Relaxed structures: CoFe

In CoFe, every Fe atom was replaced by Al, Ti or Pt. Each began in the structure of CoFe, and the atoms and the lattice relaxed within its symmetry.

CoTi (Pm-3m), held on the lattice of CoFe, spin-polarized, relaxed in PBEsol (VASP):
{"group": "Pm-3m", "cell": {"a": 2.799}, "sites": [["Co", "1b", 0.5, 0.5, 0.5], ["Ti", "1a", 0, 0, 0]]}
